Relaxed structures: BeCd2Te3

In BeCd2Te3, every Te atom was replaced by S or Se. Each began in the structure of BeCd2Te3, and the atoms and the lattice relaxed within its symmetry.

BeCd2Te3 (P3m1), relaxed in MS0 (VASP):
{"group": "P3m1", "cell": {"a": 4.392, "c": 21.912}, "sites": [["Be", "1b", "1/3", "2/3", 0.1615], ["Be", "1c", "2/3", "1/3", 0.8402], ["Cd", "1a", 0, 0, 0.002], ["Cd", "1a", 0, 0, 0.5019], ["Cd", "1b", "1/3", "2/3", 0.6808], ["Cd", "1c", "2/3", "1/3", 0.3232], ["Te", "1a", 0, 0, 0.1298], ["Te", "1a", 0, 0, 0.629], ["Te", "1b", "1/3", "2/3", 0.272], ["Te", "1b", "1/3", "2/3", 0.8086], ["Te", "1c", "2/3", "1/3", 0.4503], ["Te", "1c", "2/3", "1/3", 0.9507]]}

BeCd2S3 (P3m1), relaxed in r2SCAN (our DFT code):
{"group": "P3m1", "cell": {"a": 3.895, "c": 19.685}, "sites": [["Be", "1b", "1/3", "2/3", 0.1614], ["Be", "1c", "2/3", "1/3", 0.8437], ["Cd", "1a", 0, 0, 0.003], ["Cd", "1a", 0, 0, 0.5027], ["Cd", "1b", "1/3", "2/3", 0.6853], ["Cd", "1c", "2/3", "1/3", 0.3204], ["S", "1a", 0, 0, 0.1305], ["S", "1a", 0, 0, 0.6293], ["S", "1b", "1/3", "2/3", 0.2658], ["S", "1b", "1/3", "2/3", 0.8129], ["S", "1c", "2/3", "1/3", 0.447], ["S", "1c", "2/3", "1/3", 0.9481]]}

BeCd2S3 (P3m1), relaxed in PBEsol (our DFT code):
{"group": "P3m1", "cell": {"a": 3.862, "c": 19.497}, "sites": [["Be", "1b", "1/3", "2/3", 0.1606], ["Be", "1c", "2/3", "1/3", 0.8429], ["Cd", "1a", 0, 0, 0.0031], ["Cd", "1a", 0, 0, 0.5028], ["Cd", "1b", "1/3", "2/3", 0.6854], ["Cd", "1c", "2/3", "1/3", 0.3205], ["S", "1a", 0, 0, 0.1308], ["S", "1a", 0, 0, 0.6295], ["S", "1b", "1/3", "2/3", 0.2658], ["S", "1b", "1/3", "2/3", 0.8132], ["S", "1c", "2/3", "1/3", 0.4471], ["S", "1c", "2/3", "1/3", 0.9482]]}

BeCd2Se3 (P3m1), relaxed in MS0 (VASP):
{"group": "P3m1", "cell": {"a": 4.089, "c": 20.56}, "sites": [["Be", "1b", "1/3", "2/3", 0.1614], ["Be", "1c", "2/3", "1/3", 0.8427], ["Cd", "1a", 0, 0, 0.0026], ["Cd", "1a", 0, 0, 0.5021], ["Cd", "1b", "1/3", "2/3", 0.6838], ["Cd", "1c", "2/3", "1/3", 0.321], ["Se", "1a", 0, 0, 0.1305], ["Se", "1a", 0, 0, 0.6292], ["Se", "1b", "1/3", "2/3", 0.2678], ["Se", "1b", "1/3", "2/3", 0.8118], ["Se", "1c", "2/3", "1/3", 0.4479], ["Se", "1c", "2/3", "1/3", 0.9491]]}
